Crystal record: W4Mo3 (I4mm)

The starting structure is that of W (Fm-3m), with 3/7 of the W replaced by Mo in one ordered arrangement.

How was it computed?
PBEsol: plane-wave DFT (VASP), gave the structure
MACE-MPA-0: machine-learned potential, relaxed for itself
r2SCAN: meta-GGA DFT (VASP), at the PBEsol geometry

Computing times, on virtual CPUs of a shared Intel Xeon server
Method | k-points | One run
PBEsol (VASP) | 15×15×15 | 2.2 min on 8 CPUs
r2SCAN (VASP) | 15×15×15 | 4.3 min on 6 CPUs
MACE-MPA-0 | n/a | under 1 s on 1 CPU
One run is the wall time to compute the 7-atom cell from scratch, at fixed geometry with those k-points, plus any analysis of its bands, orbitals and charges, which differs between methods.

A machine-learned potential finds that this structure, once disturbed, distorts and gains at least 368 meV per atom. The density of states is a broadened average over interpolated bands, and can be 20% or more from the value at the Fermi level itself.

Where are the atoms?
The crystal is tetragonal (I4mm). Its primitive cell in fractional coordinates:
a, b, c = 2.642, 2.642, 16.065 Å; α, β, γ = 94.72°, 85.28°, 90°
Mo 0 0 0.0001
Mo 0.4285 0.5715 0.143
Mo 0.2859 0.7141 0.4283
W 0.8573 0.1427 0.2855
W 0.7143 0.2857 0.5713
W 0.1428 0.8572 0.7144
W 0.5713 0.4287 0.8574

What is known of its stability?
At 0 K, MACE-MPA-0 finds it unstable against strain. In PBEsol it is unstable against its elements.

What does the calculation predict?
Property | PBEsol | MACE-MPA-0 | r2SCAN
Formation energy (eV/atom) | 0.373 | 0.358 | n/a
Volume per atom (Å³) | 15.91 | 16.26 | n/a
Density of states at E_F (states/eV per atom) | 0.79 | n/a | 0.70

It has no band gap in PBEsol, and the states at the Fermi level are mainly Mo d and W d. The force field EAM has no result, as it relaxes the parent to another structure.